Computed properties of Au4In7Cu (P-43m)

Au4In7Cu was built from AuIn2 (Fm-3m) by replacing 12.5% of the In by Pd in an ordered pattern, then replacing Pd by Cu.

We optimised the atoms and lattice with plane-wave r2SCAN in our DFT code, keeping the symmetry. For comparison we relaxed it with PBEsol (our DFT code), the machine-learned potential PET-OMAD-S and AM05 (VASP).

Computing times, on virtual CPUs of a shared AMD EPYC server
Method | k-points | One run
r2SCAN (our DFT code) | 5×5×5 | 68 s on 1 CPU
PBEsol (our DFT code) | 5×5×5 | 44 s on 1 CPU
AM05 (VASP) | 5×5×5 | not given
MS-PBEl (VASP) | 5×5×5 | not given
r2SCAN+SOC (our DFT code) | 5×5×5 | 78 s on 2 CPUs
HSE06 (our DFT code) | 5×5×5 | 69 s on 8 CPUs
PET-OMAD-S | n/a | under 1 s on 1 CPU
One run is the wall time to compute the 12-atom cell from scratch, at fixed geometry with those k-points, plus any analysis of its bands, orbitals and charges, which differs between methods.

The density of states is a broadened average over interpolated bands, and can be 20% or more from the value at the Fermi level itself.

The crystal is cubic (P-43m). Its primitive cell in extended XYZ format, in Å:
12
Lattice="0 6.4773 0 6.4773 0 0 0 0 -6.4773" pbc="T T T"
Cu 1.619 1.619 -4.858
In 4.858 1.619 -1.619
In 1.619 4.858 -1.619
In 4.858 4.858 -4.858
In 4.858 4.858 -1.619
In 1.619 4.858 -4.858
In 4.858 1.619 -4.858
In 1.619 1.619 -1.619
Au 0.039 0.039 -6.438
Au 3.199 0.039 -3.278
Au 0.039 3.199 -3.278
Au 3.199 3.199 -6.438

Property | Method and value
Formation energy (eV/atom) | r2SCAN gives −0.222, PBEsol gives −0.161, PET-OMAD-S gives −0.158, AM05 gives −0.152
Volume per atom (Å³) | r2SCAN gives 22.65, PBEsol gives 22.32, PET-OMAD-S gives 22.32, AM05 gives 22.32
Bulk modulus (GPa) | PBEsol gives 75, PET-OMAD-S gives 73
Density of states within 0.4 eV of E_F (states/eV per atom) | r2SCAN gives 0.36, PBEsol gives 0.38, AM05 gives 0.38
Highest phonon at Γ (cm⁻¹) | r2SCAN gives 161, PBEsol gives 163, PET-OMAD-S gives 162

It has no band gap in r2SCAN, and the states at the Fermi level are mainly In p. It has none in HSE06 either.

At 0 K, r2SCAN finds no imaginary vibration at the zone centre.